Tetragonal Ca10CuAg from first principles

Ca10CuAg was derived from Ca5Ag (P4/mmm) by replacing 50% of the Ag by Cu in an ordered pattern.

r2SCAN: meta-GGA DFT, gave the structure
HSE06: hybrid DFT, relaxed for itself
PBEsol: plane-wave DFT, relaxed for itself
PET-OMAD-S: machine-learned potential, relaxed for itself

Computing times, on virtual CPUs of a shared Intel Xeon server
Method | k-points | One run
r2SCAN | 6×6×6 | 4.1 min on 1 CPU
PBEsol | 6×6×6 | 2.5 min on 1 CPU
r2SCAN+SOC | 6×6×6 | 97 s on 8 CPUs
HSE06 | 6×6×6 | 2.1 min on 16 CPUs
PET-OMAD-S | n/a | under 1 s on 1 CPU
One run is the wall time to compute the 12-atom cell from scratch, at fixed geometry with those k-points, plus any analysis of its bands, orbitals and charges, which differs between methods.

HSE06 tends to make a metal's bands too wide and its moments too large, so a GGA is often nearer to measurement. The density of states is a broadened average over interpolated bands, and can be 20% or more from the value at the Fermi level itself.

The crystal is tetragonal, I4/mmm (No. 139), with a = 5.322 Å, c = 30.625 Å. Its sites are Ca 4d (0, 1/2, 1/4), 8g (0, 1/2, 0.0563), 4e (0, 0, 0.3462), 4e (0, 0, 0.1538); Cu 2b (0, 0, 1/2); Ag 2a (0, 0, 0).

Property | r2SCAN | HSE06 | PBEsol | PET-OMAD-S
Formation energy (eV/atom) | −0.036 | −0.036 | −0.041 | −0.041
Volume per atom (Å³) | 36.15 | 37.28 | 34.12 | 34.34
Bulk modulus (GPa) | n/a | n/a | 22 | 22
Density of states within 0.4 eV of E_F (states/eV per atom) | 0.97 | 0.82 | 1.04 | n/a
Shear modulus (GPa) | n/a | n/a | 11 | 11
Debye temperature from elasticity (K) | n/a | n/a | 224 | 223

It has no band gap in r2SCAN. It has none in HSE06 either.

At 0 K, r2SCAN finds no imaginary vibration at the zone centre.